Pd3Au3In2 (Pmmm)

The starting structure is a calculated one from the Alexandria database (agm003329670).

Method
VASP relaxed the cell in r2SCAN, with PBE PAW potentials (Pd, In_d, Au), a 450 eV cutoff, Gaussian smearing of 0.1 eV. That geometry also served for the hybrid HSE06 (VASP). A copy was also relaxed with PBEsol (VASP) and the machine-learned potential MACE-MPA-0.

Computing times, on virtual CPUs of a shared Intel Xeon server
Method | k-points | One run
r2SCAN (VASP) | 9×9×5 | not given
PBEsol (VASP) | 9×9×5 | not given
TASK (VASP) | 9×9×5 | not given
TPSS (VASP) | 9×9×5 | not given
HSE06 (VASP) | 8×8×4 | not given
MACE-MPA-0 | n/a | under 1 s on 1 CPU
PBEsol+DMFT (w2dynamics) | 8×8×4 | 10 min on 16 CPUs
One run is the wall time to compute the 8-atom cell from scratch, at fixed geometry with those k-points, plus any analysis of its bands, orbitals and charges, which differs between methods. HSE06 (VASP) takes its exact exchange from every second k-point along each axis. DMFT's k-points and times are for primitive cells, which can have fewer atoms, and one run covers its bands and all the iterations of its loop.

Optical values are for the mean permittivity over polarisations, from direct transitions, broadened by 0.1 eV or more, and lack excitons, local fields and phonons. They have a k-mesh of their own (14×14×8), which can leave them a few per cent off. Free electrons have Gaussian fillings of 0.2 eV here, and an assumed damping of 0.1 eV. In tests on known metals, the reflectance of orange or red light was typically 5 points off, but up to 30 in coloured ones such as copper and gold. In tests on known crystals, the index and extinction at 193 nm were typically 0.1 off, and at times 0.6. HSE06 tends to make a metal's bands too wide and its moments too large, so a GGA is often nearer to measurement. The density of states is a broadened average over interpolated bands, and can be 20% or more from the value at the Fermi level itself. The k-mesh alone can make changes of about 3% in the density of states, so its trend here is hardly resolved. A review of the runs doubts the density of states, as the k-mesh, or the interpolation on it, may be too coarse.

Properties
Property | Method and value
Formation energy (eV/atom) | r2SCAN gives −0.392, PBEsol gives −0.376, MACE-MPA-0 gives −0.356
Volume per atom (Å³) | r2SCAN gives 17.08, PBEsol gives 16.62, MACE-MPA-0 gives 17.55
Reflectance at 589 nm (%) | r2SCAN gives 60.0, PBEsol gives 60.5
Refractive index at 589 nm | r2SCAN gives 2.45, PBEsol gives 2.43
Extinction coefficient at 193 nm | r2SCAN gives 1.75, PBEsol gives 1.80
Bulk modulus (GPa) | PBEsol gives 161, MACE-MPA-0 gives 126
Density of states at E_F (states/eV per atom) | r2SCAN gives 0.36, HSE06 gives 0.22, PBEsol gives 0.37
Shear modulus (GPa) | PBEsol gives 37, MACE-MPA-0 gives 36

It has no band gap in r2SCAN. It has none in HSE06 either. Dynamical mean-field theory (PBEsol+DMFT in w2dynamics; U = 5.1 eV and J = 0.7 eV on Pd d) describes the paramagnet at 600 K. Such results depend on U and J. The paramagnet is a Fermi liquid. It has a mass enhancement of 1.0 and no large unscreened d moment.

Stability
At 0 K, PBEsol finds no imaginary vibration at the zone centre.

Structure
The crystal is orthorhombic (Pmmm). Its primitive cell in extended XYZ format, in Å:
8
Lattice="0 0 -4.1259 0 4.1371 0 8.0065 0 0" pbc="T T T"
Pd 0 0 0
Pd 4.003 0 0
Pd 0 2.069 -2.063
In 1.928 0 -2.063
In 6.079 0 -2.063
Au 4.003 2.069 -2.063
Au 1.971 2.069 0
Au 6.036 2.069 0